Relaxed structures: Mo3S5Se

In Mo3S5Se, one S atom in 20 (site 2 of 5) was replaced by N or As. All runs used one cell of 36 atoms, in which the atoms and the lattice relaxed.

N substituting for S (site 2 of 5) in Mo3S5Se (P3m1), 1 in 20, relaxed in r2SCAN+rVV10:
{"group": "P3m1", "cell": {"a": 6.375, "c": 18.588}, "sites": [["Mo", "1a", 0, 0, 0.9948], ["Mo", "1b", "1/3", "2/3", 0.6663], ["Mo", "1c", "2/3", "1/3", 0.3312], ["Mo", "3d", 0.158, 0.3161, 0.3325], ["Mo", "3d", 0.3333, 0.1667, 0.6659], ["Mo", "3d", 0.5001, 0.0002, 0.9951], ["N", "1a", 0, 0, 0.2797], ["S", "1a", 0, 0, 0.4237], ["S", "1b", "1/3", "2/3", 0.9126], ["S", "1c", "2/3", "1/3", 0.5824], ["S", "1c", "2/3", "1/3", 0.7492], ["S", "3d", 0.0013, 0.5006, 0.414], ["S", "3d", 0.0019, 0.5009, 0.2492], ["S", "3d", 0.1664, 0.3329, 0.7494], ["S", "3d", 0.1671, 0.3342, 0.5827], ["S", "3d", 0.3336, 0.1668, 0.9125], ["Se", "1b", "1/3", "2/3", 0.0868], ["Se", "3d", 0.3324, 0.1662, 0.0871]]}

N substituting for S (site 2 of 5) in Mo3S5Se (P3m1), 1 in 20, relaxed in rVV10:
{"group": "P3m1", "cell": {"a": 6.463, "c": 18.569}, "sites": [["Mo", "1a", 0, 0, 0.9943], ["Mo", "1b", "1/3", "2/3", 0.6662], ["Mo", "1c", "2/3", "1/3", 0.3316], ["Mo", "3d", 0.158, 0.3161, 0.3328], ["Mo", "3d", 0.3333, 0.1667, 0.6656], ["Mo", "3d", 0.5002, 0.0003, 0.9947], ["N", "1a", 0, 0, 0.2795], ["S", "1a", 0, 0, 0.4255], ["S", "1b", "1/3", "2/3", 0.911], ["S", "1c", "2/3", "1/3", 0.5809], ["S", "1c", "2/3", "1/3", 0.7501], ["S", "3d", 0.0012, 0.5006, 0.4155], ["S", "3d", 0.0019, 0.5009, 0.2484], ["S", "3d", 0.1664, 0.3328, 0.7503], ["S", "3d", 0.1672, 0.3344, 0.5814], ["S", "3d", 0.3336, 0.1668, 0.9109], ["Se", "1b", "1/3", "2/3", 0.0881], ["Se", "3d", 0.3322, 0.1661, 0.0886]]}

As substituting for S (site 2 of 5) in Mo3S5Se (P3m1), 1 in 20, relaxed in r2SCAN+rVV10:
{"group": "P3m1", "cell": {"a": 6.423, "c": 18.46}, "sites": [["As", "1a", 0, 0, 0.2444], ["Mo", "1a", 0, 0, 0.9959], ["Mo", "1b", "1/3", "2/3", 0.6651], ["Mo", "1c", "2/3", "1/3", 0.3354], ["Mo", "3d", 0.1679, 0.3357, 0.3362], ["Mo", "3d", 0.3333, 0.1667, 0.6651], ["Mo", "3d", 0.5, 0, 0.9957], ["S", "1a", 0, 0, 0.4178], ["S", "1b", "1/3", "2/3", 0.913], ["S", "1c", "2/3", "1/3", 0.5817], ["S", "1c", "2/3", "1/3", 0.7487], ["S", "3d", 0.0002, 0.5001, 0.2531], ["S", "3d", 0.1667, 0.3333, 0.5817], ["S", "3d", 0.1667, 0.3334, 0.7487], ["S", "3d", 0.3332, 0.1666, 0.913], ["S", "3d", 0.5017, 0.0033, 0.4194], ["Se", "1b", "1/3", "2/3", 0.0879], ["Se", "3d", 0.3332, 0.1666, 0.0878]]}

As substituting for S (site 2 of 5) in Mo3S5Se (P3m1), 1 in 20, relaxed in rVV10:
{"group": "P3m1", "cell": {"a": 6.512, "c": 18.495}, "sites": [["As", "1a", 0, 0, 0.2437], ["Mo", "1a", 0, 0, 0.9945], ["Mo", "1b", "1/3", "2/3", 0.6653], ["Mo", "1c", "2/3", "1/3", 0.3364], ["Mo", "3d", 0, 0.5, 0.9943], ["Mo", "3d", 0.1679, 0.3358, 0.3373], ["Mo", "3d", 0.3333, 0.1667, 0.6653], ["S", "1a", 0, 0, 0.4196], ["S", "1b", "1/3", "2/3", 0.9107], ["S", "1c", "2/3", "1/3", 0.581], ["S", "1c", "2/3", "1/3", 0.7498], ["S", "3d", 0.0002, 0.5001, 0.2533], ["S", "3d", 0.1667, 0.3333, 0.5809], ["S", "3d", 0.1667, 0.3334, 0.7497], ["S", "3d", 0.3332, 0.1666, 0.9107], ["S", "3d", 0.5017, 0.0034, 0.4214], ["Se", "1b", "1/3", "2/3", 0.0881], ["Se", "3d", 0.3334, 0.1667, 0.088]]}
